Relaxed structures: NiRu3Co2

Biaxial strain was applied to NiRu3Co2 in the (100) plane. Positive strain is tensile. Indices refer to the conventional cell of the ordered crystal (Amm2). The atoms and the rest of the lattice relaxed, so that the only stress is the imposed one.

NiRu3Co2 (Amm2), +1.5% biaxial strain in the (100) plane, spin-polarized, relaxed in r2SCAN (VASP):
{"group": "Amm2", "cell": {"a": 4.106, "b": 2.669, "c": 13.702}, "sites": [["Co", "2a", 0, 0, 0.5249], ["Co", "2b", 0.5, 0, 0.3085], ["Ni", "2a", 0, 0, 0.8606], ["Ru", "2a", 0, 0, 0.1985], ["Ru", "2b", 0.5, 0, 0.636], ["Ru", "2b", 0.5, 0, 0.9715]]}

NiRu3Co2 (Amm2), +1.5% biaxial strain in the (100) plane, spin-polarized, relaxed in PBEsol (VASP):
{"group": "Amm2", "cell": {"a": 4.063, "b": 2.65, "c": 13.516}, "sites": [["Co", "2a", 0, 0, 0.2242], ["Co", "2b", 0.5, 0, 0.4415], ["Ni", "2a", 0, 0, 0.8895], ["Ru", "2a", 0, 0, 0.5521], ["Ru", "2b", 0.5, 0, 0.1135], ["Ru", "2b", 0.5, 0, 0.7792]]}

NiRu3Co2 (Amm2), +3% biaxial strain in the (100) plane, spin-polarized, relaxed in r2SCAN (VASP):
{"group": "Amm2", "cell": {"a": 4.06, "b": 2.708, "c": 13.904}, "sites": [["Co", "2a", 0, 0, 0.5243], ["Co", "2b", 0.5, 0, 0.3093], ["Ni", "2a", 0, 0, 0.8598], ["Ru", "2a", 0, 0, 0.1991], ["Ru", "2b", 0.5, 0, 0.6357], ["Ru", "2b", 0.5, 0, 0.9718]]}

NiRu3Co2 (Amm2), +3% biaxial strain in the (100) plane, spin-polarized, relaxed in PBEsol (VASP):
{"group": "Amm2", "cell": {"a": 4.022, "b": 2.689, "c": 13.716}, "sites": [["Co", "2a", 0, 0, 0.5255], ["Co", "2b", 0.5, 0, 0.309], ["Ni", "2a", 0, 0, 0.8599], ["Ru", "2a", 0, 0, 0.1983], ["Ru", "2b", 0.5, 0, 0.636], ["Ru", "2b", 0.5, 0, 0.9713]]}

NiRu3Co2 (Amm2), +4.5% biaxial strain in the (100) plane, spin-polarized, relaxed in r2SCAN (VASP):
{"group": "Amm2", "cell": {"a": 4.015, "b": 2.748, "c": 14.107}, "sites": [["Co", "2a", 0, 0, 0.2262], ["Co", "2b", 0.5, 0, 0.4398], ["Ni", "2a", 0, 0, 0.8913], ["Ru", "2a", 0, 0, 0.5503], ["Ru", "2b", 0.5, 0, 0.1145], ["Ru", "2b", 0.5, 0, 0.7779]]}

NiRu3Co2 (Amm2), +4.5% biaxial strain in the (100) plane, spin-polarized, relaxed in PBEsol (VASP):
{"group": "Amm2", "cell": {"a": 3.979, "b": 2.728, "c": 13.916}, "sites": [["Co", "2a", 0, 0, 0.2249], ["Co", "2b", 0.5, 0, 0.4403], ["Ni", "2a", 0, 0, 0.8906], ["Ru", "2a", 0, 0, 0.5511], ["Ru", "2b", 0.5, 0, 0.1146], ["Ru", "2b", 0.5, 0, 0.7784]]}

NiRu3Co2 (Amm2), +4.5% biaxial strain in the (100) plane, other dimensions held, spin-polarized, relaxed in r2SCAN (VASP):
{"group": "Amm2", "cell": {"a": 4.149, "b": 2.748, "c": 14.107}, "sites": [["Co", "2a", 0, 0, 0.2257], ["Co", "2b", 0.5, 0, 0.4407], ["Ni", "2a", 0, 0, 0.8907], ["Ru", "2a", 0, 0, 0.5516], ["Ru", "2b", 0.5, 0, 0.1139], ["Ru", "2b", 0.5, 0, 0.7773]]}

NiRu3Co2 (Amm2), +4.5% biaxial strain in the (100) plane, other dimensions held, spin-polarized, relaxed in PBEsol (VASP):
{"group": "Amm2", "cell": {"a": 4.104, "b": 2.728, "c": 13.916}, "sites": [["Co", "2a", 0, 0, 0.2238], ["Co", "2b", 0.5, 0, 0.4415], ["Ni", "2a", 0, 0, 0.8901], ["Ru", "2a", 0, 0, 0.5525], ["Ru", "2b", 0.5, 0, 0.1143], ["Ru", "2b", 0.5, 0, 0.7777]]}
